Relaxed structures: CuMoO4

A uniaxial stress strained CuMoO4 along [100]. Positive strain is tensile. Indices refer to the conventional cell of the ordered crystal (Cmcm). The atoms and the rest of the lattice relaxed, so that the only stress is the imposed one.

CuMoO4 (Cmcm), spin-polarized, relaxed in HSE06 (VASP):
{"group": "Cmcm", "cell": {"a": 5.632, "b": 9.409, "c": 5.94}, "sites": [["Cu", "4a", 0, 0, 0], ["Mo", "4c", 0, 0.3623, 0.75], ["O", "8f", 0, 0.2555, 0.52], ["O", "8g", 0.233, 0.0243, 0.25]]}

CuMoO4 (Cmcm), spin-polarized, relaxed in PBEsol (VASP):
{"group": "Cmcm", "cell": {"a": 5.619, "b": 9.199, "c": 5.88}, "sites": [["Cu", "4a", 0, 0, 0], ["Mo", "4c", 0, 0.362, 0.75], ["O", "8f", 0, 0.2514, 0.5147], ["O", "8g", 0.2322, 0.0204, 0.25]]}

CuMoO4 (Cmcm), +0.8% uniaxial strain along [100], spin-polarized, relaxed in HSE06 (VASP):
{"group": "Cmcm", "cell": {"a": 5.677, "b": 9.367, "c": 5.931}, "sites": [["Cu", "4a", 0, 0, 0], ["Mo", "4c", 0, 0.3635, 0.75], ["O", "8f", 0, 0.2561, 0.5198], ["O", "8g", 0.233, 0.0241, 0.25]]}

CuMoO4 (Cmcm), +0.8% uniaxial strain along [100], spin-polarized, relaxed in PBEsol (VASP):
{"group": "Cmcm", "cell": {"a": 5.664, "b": 9.157, "c": 5.869}, "sites": [["Cu", "4a", 0, 0, 0], ["Mo", "4c", 0, 0.3632, 0.75], ["O", "8f", 0, 0.252, 0.5146], ["O", "8g", 0.2321, 0.0202, 0.25]]}

CuMoO4 (Cmcm), +0.8% uniaxial strain along [100], spin-polarized, relaxed in r2SCAN (VASP):
{"group": "Cmcm", "cell": {"a": 5.688, "b": 9.162, "c": 5.892}, "sites": [["Cu", "4a", 0, 0, 0], ["Mo", "4c", 0, 0.3631, 0.75], ["O", "8f", 0, 0.2523, 0.5152], ["O", "8g", 0.2331, 0.0204, 0.25]]}

CuMoO4 (Cmcm), +1.6% uniaxial strain along [100], spin-polarized, relaxed in HSE06 (VASP):
{"group": "Cmcm", "cell": {"a": 5.722, "b": 9.328, "c": 5.923}, "sites": [["Cu", "4a", 0, 0, 0], ["Mo", "4c", 0, 0.3647, 0.75], ["O", "8f", 0, 0.2567, 0.5198], ["O", "8g", 0.2329, 0.0238, 0.25]]}

CuMoO4 (Cmcm), +1.6% uniaxial strain along [100], spin-polarized, relaxed in PBEsol (VASP):
{"group": "Cmcm", "cell": {"a": 5.709, "b": 9.112, "c": 5.859}, "sites": [["Cu", "4a", 0, 0, 0], ["Mo", "4c", 0, 0.3645, 0.75], ["O", "8f", 0, 0.2524, 0.5144], ["O", "8g", 0.2321, 0.02, 0.25]]}

CuMoO4 (Cmcm), +1.6% uniaxial strain along [100], spin-polarized, relaxed in r2SCAN (VASP):
{"group": "Cmcm", "cell": {"a": 5.733, "b": 9.122, "c": 5.883}, "sites": [["Cu", "4a", 0, 0, 0], ["Mo", "4c", 0, 0.3643, 0.75], ["O", "8f", 0, 0.2529, 0.5151], ["O", "8g", 0.233, 0.0203, 0.25]]}

CuMoO4 (Cmcm), +2.4% uniaxial strain along [100], spin-polarized, relaxed in HSE06 (VASP):
{"group": "Cmcm", "cell": {"a": 5.767, "b": 9.29, "c": 5.914}, "sites": [["Cu", "4a", 0, 0, 0], ["Mo", "4c", 0, 0.366, 0.75], ["O", "8f", 0, 0.2573, 0.5197], ["O", "8g", 0.2329, 0.0236, 0.25]]}

CuMoO4 (Cmcm), +2.4% uniaxial strain along [100], spin-polarized, relaxed in PBEsol (VASP):
{"group": "Cmcm", "cell": {"a": 5.754, "b": 9.055, "c": 5.853}, "sites": [["Cu", "4a", 0, 0, 0], ["Mo", "4c", 0, 0.3656, 0.75], ["O", "8f", 0, 0.2527, 0.5143], ["O", "8g", 0.2322, 0.0197, 0.25]]}

CuMoO4 (Cmcm), +2.4% uniaxial strain along [100], spin-polarized, relaxed in r2SCAN (VASP):
{"group": "Cmcm", "cell": {"a": 5.778, "b": 9.08, "c": 5.874}, "sites": [["Cu", "4a", 0, 0, 0], ["Mo", "4c", 0, 0.3655, 0.75], ["O", "8f", 0, 0.2534, 0.515], ["O", "8g", 0.233, 0.0201, 0.25]]}

CuMoO4 (Cmcm), +2.4% uniaxial strain along [100], other dimensions held, spin-polarized, relaxed in HSE06 (VASP):
{"group": "Cmcm", "cell": {"a": 5.767, "b": 9.416, "c": 5.939}, "sites": [["Cu", "4a", 0, 0, 0], ["Mo", "4c", 0, 0.366, 0.75], ["O", "8f", 0, 0.2586, 0.5211], ["O", "8g", 0.2322, 0.0249, 0.25]]}

CuMoO4 (Cmcm), +2.4% uniaxial strain along [100], other dimensions held, spin-polarized, relaxed in PBEsol (VASP):
{"group": "Cmcm", "cell": {"a": 5.754, "b": 9.199, "c": 5.88}, "sites": [["Cu", "4a", 0, 0, 0], ["Mo", "4c", 0, 0.3653, 0.75], ["O", "8f", 0, 0.2539, 0.5159], ["O", "8g", 0.2312, 0.0217, 0.25]]}

CuMoO4 (Cmcm), +2.4% uniaxial strain along [100], other dimensions held, spin-polarized, relaxed in r2SCAN (VASP):
{"group": "Cmcm", "cell": {"a": 5.778, "b": 9.201, "c": 5.901}, "sites": [["Cu", "4a", 0, 0, 0], ["Mo", "4c", 0, 0.3649, 0.75], ["O", "8f", 0, 0.2539, 0.5166], ["O", "8g", 0.2325, 0.0219, 0.25]]}
